Relaxed structures: Li2CdSiSe4

Biaxial strain was applied to Li2CdSiSe4 in the (001) plane. Positive strain is tensile. The atoms and the rest of the lattice relaxed, so that the only stress is the imposed one.

Li2CdSiSe4 (I-4), -1.2% biaxial strain in the (001) plane, relaxed in PBEsol (GPAW):
{"group": "I-4", "cell": {"a": 5.84, "c": 11.154}, "sites": [["Cd", "2c", 0, 0.5, 0.25], ["Li", "2a", 0, 0, 0], ["Li", "2d", 0, 0.5, 0.75], ["Se", "8g", 0.2192, 0.2376, 0.6154], ["Si", "2b", 0, 0, 0.5]]}

Li2CdSiSe4 (I-4), +1.2% biaxial strain in the (001) plane, relaxed in PBEsol (GPAW):
{"group": "I-4", "cell": {"a": 5.982, "c": 10.797}, "sites": [["Cd", "2c", 0, 0.5, 0.25], ["Li", "2a", 0, 0, 0], ["Li", "2d", 0, 0.5, 0.75], ["Se", "8g", 0.218, 0.2338, 0.6163], ["Si", "2b", 0, 0, 0.5]]}

Li2CdSiSe4 (I-4), +2.4% biaxial strain in the (001) plane, relaxed in PBEsol (GPAW):
{"group": "I-4", "cell": {"a": 6.053, "c": 10.612}, "sites": [["Cd", "2c", 0, 0.5, 0.25], ["Li", "2a", 0, 0, 0], ["Li", "2d", 0, 0.5, 0.75], ["Se", "8g", 0.2173, 0.232, 0.6168], ["Si", "2b", 0, 0, 0.5]]}

Li2CdSiSe4 (I-4), +2.4% biaxial strain in the (001) plane, other dimensions held, relaxed in PBEsol (GPAW):
{"group": "I-4", "cell": {"a": 6.053, "c": 10.979}, "sites": [["Cd", "2c", 0, 0.5, 0.25], ["Li", "2a", 0, 0, 0], ["Li", "2d", 0, 0.5, 0.75], ["Se", "8g", 0.2177, 0.2292, 0.616], ["Si", "2b", 0, 0, 0.5]]}
